Relaxed structures: Y2O3

In strained Y2O3, one O atom in 18 (6-fold site) was replaced by N, F or As. All runs used one cell of 30 atoms, in which the atoms and the lattice normal to the strained plane relaxed.

N substituting for O (6-fold site) in Y2O3 (P-3m1), under +1% of biaxial strain in the (0001) plane, 1 in 18, spin-polarized, relaxed in PBE (VASP):
{"group": "P-31m", "cell": {"a": 6.417, "c": 11.704}, "sites": [["N", "1a", 0, 0, 0], ["O", "1b", 0, 0, 0.5], ["O", "2c", "1/3", "2/3", 0], ["O", "2d", "1/3", "2/3", 0.5], ["O", "6k", 0, 0.3304, 0.1768], ["O", "6k", 0, 0.3347, 0.6759], ["Y", "6k", 0, 0.3328, 0.3752], ["Y", "6k", 0, 0.3372, 0.8751]]}

F substituting for O (6-fold site) in Y2O3 (P-3m1), under +1% of biaxial strain in the (0001) plane, 1 in 18, relaxed in PBE (VASP):
{"group": "P-31m", "cell": {"a": 6.417, "c": 11.684}, "sites": [["F", "1a", 0, 0, 0], ["O", "1b", 0, 0, 0.5], ["O", "2c", "1/3", "2/3", 0], ["O", "2d", "1/3", "2/3", 0.5], ["O", "6k", 0, 0.3182, 0.1725], ["O", "6k", 0, 0.3355, 0.6754], ["Y", "6k", 0, 0.3326, 0.3749], ["Y", "6k", 0, 0.3491, 0.871]]}

As substituting for O (6-fold site) in Y2O3 (P-3m1), under +1% of biaxial strain in the (0001) plane, 1 in 18, spin-polarized, relaxed in PBE (VASP):
{"group": "P-31m", "cell": {"a": 6.417, "c": 12.094}, "sites": [["As", "1a", 0, 0, 0], ["O", "1b", 0, 0, 0.5], ["O", "2c", "1/3", "2/3", 0], ["O", "2d", "1/3", "2/3", 0.5], ["O", "6k", 0, 0.324, 0.1869], ["O", "6k", 0, 0.338, 0.6706], ["Y", "6k", 0, 0.3313, 0.3792], ["Y", "6k", 0, 0.3513, 0.8644]]}
